Relaxed structures: Cd3Zn5S6Se2

In Cd3Zn5S6Se2, every Cd atom was replaced by Mg, Hg or Pb. Each began in the structure of Cd3Zn5S6Se2, and the atoms and the lattice relaxed within its symmetry.

Cd3Zn5S6Se2 (P3m1), relaxed in PBEsol (VASP):
{"group": "P3m1", "cell": {"a": 3.942, "c": 26.159}, "sites": [["Cd", "1a", 0, 0, 0.4886], ["Cd", "1b", "1/3", "2/3", 0.768], ["Cd", "1c", "2/3", "1/3", 0.6226], ["S", "1a", 0, 0, 0.0946], ["S", "1a", 0, 0, 0.5842], ["S", "1b", "1/3", "2/3", 0.4505], ["S", "1b", "1/3", "2/3", 0.8638], ["S", "1c", "2/3", "1/3", 0.3357], ["S", "1c", "2/3", "1/3", 0.9792], ["Se", "1b", "1/3", "2/3", 0.2142], ["Se", "1c", "2/3", "1/3", 0.7222], ["Zn", "1a", 0, 0, 0.0059], ["Zn", "1b", "1/3", "2/3", 0.1211], ["Zn", "1b", "1/3", "2/3", 0.3622], ["Zn", "1c", "2/3", "1/3", 0.2471], ["Zn", "1c", "2/3", "1/3", 0.8904]]}

Mg3Zn5S6Se2 (P3m1), relaxed in PBEsol (VASP):
{"group": "P3m1", "cell": {"a": 3.902, "c": 25.733}, "sites": [["Mg", "1a", 0, 0, 0.4919], ["Mg", "1b", "1/3", "2/3", 0.7619], ["Mg", "1c", "2/3", "1/3", 0.621], ["S", "1a", 0, 0, 0.0936], ["S", "1a", 0, 0, 0.5868], ["S", "1b", "1/3", "2/3", 0.4584], ["S", "1b", "1/3", "2/3", 0.8571], ["S", "1c", "2/3", "1/3", 0.3402], ["S", "1c", "2/3", "1/3", 0.9755], ["Se", "1b", "1/3", "2/3", 0.2159], ["Se", "1c", "2/3", "1/3", 0.7204], ["Zn", "1a", 0, 0, 0.0032], ["Zn", "1b", "1/3", "2/3", 0.1211], ["Zn", "1b", "1/3", "2/3", 0.3682], ["Zn", "1c", "2/3", "1/3", 0.2501], ["Zn", "1c", "2/3", "1/3", 0.8853]]}

Hg3Zn5S6Se2 (P3m1), relaxed in PBEsol (VASP):
{"group": "P3m1", "cell": {"a": 3.949, "c": 26.338}, "sites": [["Hg", "1a", 0, 0, 0.488], ["Hg", "1b", "1/3", "2/3", 0.7708], ["Hg", "1c", "2/3", "1/3", 0.6233], ["S", "1a", 0, 0, 0.0948], ["S", "1a", 0, 0, 0.5829], ["S", "1b", "1/3", "2/3", 0.448], ["S", "1b", "1/3", "2/3", 0.8657], ["S", "1c", "2/3", "1/3", 0.3342], ["S", "1c", "2/3", "1/3", 0.9801], ["Se", "1b", "1/3", "2/3", 0.2136], ["Se", "1c", "2/3", "1/3", 0.7223], ["Zn", "1a", 0, 0, 0.0068], ["Zn", "1b", "1/3", "2/3", 0.1212], ["Zn", "1b", "1/3", "2/3", 0.3604], ["Zn", "1c", "2/3", "1/3", 0.2462], ["Zn", "1c", "2/3", "1/3", 0.892]]}

Pb3Zn5S6Se2 (P3m1), unstable to distortion according to a learned potential, relaxed in PBEsol (VASP):
{"group": "P3m1", "cell": {"a": 3.894, "c": 29.557}, "sites": [["Pb", "1a", 0, 0, 0.4688], ["Pb", "1b", "1/3", "2/3", 0.7898], ["Pb", "1c", "2/3", "1/3", 0.6254], ["S", "1a", 0, 0, 0.0997], ["S", "1a", 0, 0, 0.5742], ["S", "1b", "1/3", "2/3", 0.417], ["S", "1b", "1/3", "2/3", 0.894], ["S", "1c", "2/3", "1/3", 0.3149], ["S", "1c", "2/3", "1/3", 0.9971], ["Se", "1b", "1/3", "2/3", 0.2063], ["Se", "1c", "2/3", "1/3", 0.7329], ["Zn", "1a", 0, 0, 0.0194], ["Zn", "1b", "1/3", "2/3", 0.1221], ["Zn", "1b", "1/3", "2/3", 0.3369], ["Zn", "1c", "2/3", "1/3", 0.235], ["Zn", "1c", "2/3", "1/3", 0.9169]]}

Mg3Zn5S6Se2 (P3m1), held on the lattice of Cd3Zn5S6Se2, relaxed in r2SCAN (VASP):
{"group": "P3m1", "cell": {"a": 3.967, "c": 26.344}, "sites": [["Mg", "1a", 0, 0, 0.4925], ["Mg", "1b", "1/3", "2/3", 0.7607], ["Mg", "1c", "2/3", "1/3", 0.621], ["S", "1a", 0, 0, 0.0932], ["S", "1a", 0, 0, 0.5872], ["S", "1b", "1/3", "2/3", 0.4594], ["S", "1b", "1/3", "2/3", 0.8555], ["S", "1c", "2/3", "1/3", 0.3406], ["S", "1c", "2/3", "1/3", 0.9746], ["Se", "1b", "1/3", "2/3", 0.2163], ["Se", "1c", "2/3", "1/3", 0.7203], ["Zn", "1a", 0, 0, 0.0031], ["Zn", "1b", "1/3", "2/3", 0.1216], ["Zn", "1b", "1/3", "2/3", 0.3694], ["Zn", "1c", "2/3", "1/3", 0.2506], ["Zn", "1c", "2/3", "1/3", 0.8846]]}

Mg3Zn5S6Se2 (P3m1), held on the lattice of Cd3Zn5S6Se2, relaxed in PBEsol (VASP):
{"group": "P3m1", "cell": {"a": 3.942, "c": 26.159}, "sites": [["Mg", "1a", 0, 0, 0.4917], ["Mg", "1b", "1/3", "2/3", 0.7619], ["Mg", "1c", "2/3", "1/3", 0.621], ["S", "1a", 0, 0, 0.0935], ["S", "1a", 0, 0, 0.5866], ["S", "1b", "1/3", "2/3", 0.458], ["S", "1b", "1/3", "2/3", 0.857], ["S", "1c", "2/3", "1/3", 0.3399], ["S", "1c", "2/3", "1/3", 0.9754], ["Se", "1b", "1/3", "2/3", 0.2159], ["Se", "1c", "2/3", "1/3", 0.7205], ["Zn", "1a", 0, 0, 0.0036], ["Zn", "1b", "1/3", "2/3", 0.1215], ["Zn", "1b", "1/3", "2/3", 0.3682], ["Zn", "1c", "2/3", "1/3", 0.2502], ["Zn", "1c", "2/3", "1/3", 0.8856]]}
